Relaxed structures: Ni3In

In Ni3In, one In atom in 8 was replaced by As or Ru. All runs used one cell of 32 atoms, in which the atoms and the lattice relaxed.

As substituting for In in Ni3In (Pm-3m), 1 in 8, spin-polarized, relaxed in PBEsol:
{"group": "Pm-3m", "cell": {"a": 7.328}, "sites": [["As", "1a", 0, 0, 0], ["In", "1b", 0.5, 0.5, 0.5], ["In", "3c", 0, 0.5, 0.5], ["In", "3d", 0, 0, 0.5], ["Ni", "12i", 0, 0.2435, 0.2435], ["Ni", "12j", 0.2489, 0.2489, 0.5]]}

Ru substituting for In in Ni3In (Pm-3m), 1 in 8, spin-polarized, relaxed in PBEsol:
{"group": "Pm-3m", "cell": {"a": 7.326}, "sites": [["In", "1b", 0.5, 0.5, 0.5], ["In", "3c", 0, 0.5, 0.5], ["In", "3d", 0, 0, 0.5], ["Ni", "12i", 0, 0.242, 0.242], ["Ni", "12j", 0.2494, 0.2494, 0.5], ["Ru", "1a", 0, 0, 0]]}
